Relaxed structures: NiCd3

The amount of Au in NiCd3 was varied, by putting it in place of one Cd atom in cells of 32, 16 and 8 atoms. In each cell the atoms and the lattice relaxed.

NiCd3 (Pm-3m), relaxed in WC (GPAW):
{"group": "Pm-3m", "cell": {"a": 4.088}, "sites": [["Cd", "3c", 0, 0.5, 0.5], ["Ni", "1a", 0, 0, 0]]}

NiCd3 (Pm-3m), relaxed in revTPSS (VASP):
{"group": "Pm-3m", "cell": {"a": 4.094}, "sites": [["Cd", "3c", 0, 0.5, 0.5], ["Ni", "1a", 0, 0, 0]]}

Au substituting for Cd in NiCd3 (Pm-3m), 4.17% Au, relaxed in PBEsol (VASP):
{"group": "P4/mmm", "cell": {"a": 8.2, "c": 8.117}, "sites": [["Au", "1a", 0, 0, 0], ["Cd", "1b", 0, 0, 0.5], ["Cd", "1c", 0.5, 0.5, 0], ["Cd", "1d", 0.5, 0.5, 0.5], ["Cd", "2e", 0, 0.5, 0.5], ["Cd", "2f", 0, 0.5, 0], ["Cd", "8s", 0, 0.2483, 0.2459], ["Cd", "8t", 0.2496, 0.5, 0.2505], ["Ni", "4j", 0.2508, 0.2508, 0], ["Ni", "4k", 0.249, 0.249, 0.5]]}

Au substituting for Cd in NiCd3 (Pm-3m), 8.33% Au, relaxed in PBEsol (VASP):
{"group": "I4/mmm", "cell": {"a": 8.196, "c": 8.09}, "sites": [["Au", "2a", 0, 0, 0], ["Cd", "2b", 0, 0, 0.5], ["Cd", "4c", 0, 0.5, 0], ["Cd", "16n", 0, 0.2487, 0.2454], ["Ni", "8h", 0.2479, 0.2479, 0.5]]}

Au substituting for Cd in NiCd3 (Pm-3m), 16.7% Au, relaxed in PBEsol (VASP) (doubtful):
{"group": "I4/mmm", "cell": {"a": 5.801, "c": 7.969}, "sites": [["Au", "2b", 0, 0, 0.5], ["Cd", "2a", 0, 0, 0], ["Cd", "8f", 0.25, 0.25, 0.25], ["Ni", "4c", 0, 0.5, 0]]}

Au substituting for Cd in NiCd3 (Pm-3m), 16.7% Au, relaxed in WC (GPAW):
{"group": "I4/mmm", "cell": {"a": 5.801, "c": 7.957}, "sites": [["Au", "2b", 0, 0, 0.5], ["Cd", "2a", 0, 0, 0], ["Cd", "8f", 0.25, 0.25, 0.25], ["Ni", "4c", 0, 0.5, 0]]}

Au substituting for Cd in NiCd3 (Pm-3m), 16.7% Au, relaxed in revTPSS (VASP):
{"group": "I4/mmm", "cell": {"a": 5.799, "c": 7.97}, "sites": [["Au", "2b", 0, 0, 0.5], ["Cd", "2a", 0, 0, 0], ["Cd", "8f", 0.25, 0.25, 0.25], ["Ni", "4c", 0, 0.5, 0]]}
